Monoclinic NaTlNiO2 from first principles

The starting structure is that of Na2ZnO2 (P21/c), with Zn replaced by Ni, and the Na on one of its sites replaced by Tl.

Method
VASP relaxed the atoms and the lattice in PBE+U, with PBE PAW potentials (O, Na_pv, Ni_pv, Tl_d), a 520 eV cutoff, Gaussian smearing of 0.05 eV, U = 6.2 eV on Ni d and 3×4×4 k-points along the computed cell's own vectors. r2SCAN was run once at that geometry, with no U, from the same starting spins. The spins are collinear and spin–orbit coupling is left out, so no moment has an orbital part. An atom's moment is the part within a sphere round it, so the atoms' moments needn't add up to the cell's. In a test, such moments on V to Ni lay typically 0.2 to 0.4 μB from measured ordered moments. In a test, a search of spin orders like the one below ended with antiparallel spins for three in four known antiferromagnets, and with parallel ones for seven in eight ferromagnets.

Computing times, on virtual CPUs of a shared Intel Xeon server
Method | k-points | Work | Runs | Total CPU time
PBE+U (VASP) | 3×4×4 | 1 cell of 20 atoms, relaxed | 7 | 4.9 h
r2SCAN (VASP) | 3×4×4 | 1 cell of 20 atoms, fixed geometry | 1 | 81 min
A total includes any relaxation, mostly from another method's geometry, and further runs for band edges, spin states, other properties or references, whose cells and meshes can differ.

The PBE+U formation energy is against the pure elements, each relaxed by the same method but with no U on Ni. It includes the fitted corrections of Wang et al. (2021) that the Materials Project uses: −0.687 eV for each O and −2.541 eV for each Ni. In a test on known compounds, such values lay typically 0.05 eV per atom from measured enthalpies, and over 0.18 in one case of ten. It doesn't show whether the crystal is stable against other compounds.

Structure
The crystal is monoclinic (P21/c). Its 20-atom cell in JSON:
{"lattice_angstrom": [[8.4361, 0.0, -0.5963], [0.0, 5.9424, 0.0], [-0.9907, 0.0, 6.0542]], "species": ["O", "O", "O", "O", "O", "O", "O", "O", "Na", "Na", "Na", "Na", "Ni", "Ni", "Ni", "Ni", "Tl", "Tl", "Tl", "Tl"], "fractional": [[0.8476, 0.982, 0.6957], [0.1524, 0.482, 0.8043], [0.1524, 0.018, 0.3043], [0.8476, 0.518, 0.1957], [0.51, 0.1789, 0.341], [0.49, 0.6789, 0.159], [0.49, 0.8211, 0.659], [0.51, 0.3211, 0.841], [0.9667, 0.2495, 0.99], [0.0333, 0.7495, 0.51], [0.0333, 0.7505, 0.01], [0.9667, 0.2505, 0.49], [0.6274, 0.3896, 0.1624], [0.3726, 0.8896, 0.3376], [0.3726, 0.6104, 0.8376], [0.6274, 0.1104, 0.6624], [0.7167, 0.5944, 0.6567], [0.2833, 0.0944, 0.8432], [0.2833, 0.4056, 0.3432], [0.7167, 0.9056, 0.1568]]}

Spin moments in μB, in the same order of atoms:
PBE+U: −0.05 0.05 −0.05 0.05 −0.06 0.06 −0.06 0.06 0.00 0.00 0.00 0.00 1.75 −1.75 1.75 −1.75 −0.01 0.01 −0.01 0.01
r2SCAN: −0.09 0.09 −0.09 0.09 −0.11 0.11 −0.11 0.11 0.00 0.00 0.00 0.00 1.56 −1.56 1.56 −1.56 −0.01 0.01 −0.01 0.01

Results
Property | Method and value
Net spin moment of the 20-atom cell | PBE+U gives 0.00 μB, r2SCAN gives 0.00 μB
Formation energy | PBE+U gives −1.056 eV/atom
Volume | PBE+U gives 15.00 Å³ per atom

In PBE+U the state given has antiparallel spins that cancel, and a gap at the computed k-points. Its spins started with sizes of 3 μB on Ni. The crystal was first relaxed from a start with parallel spins, and two other patterns of signs were then tried at that geometry. The lower lay 16 meV per atom of Ni below the first state, so it was relaxed in its turn and is the one given. The first had parallel spins, with a net moment of 8.00 μB for this cell. An order that wasn't tried may lie lower. The relaxation kept the symmetry of the atoms and their starting spins. Any distortions of under 0.02 Å were then averaged out.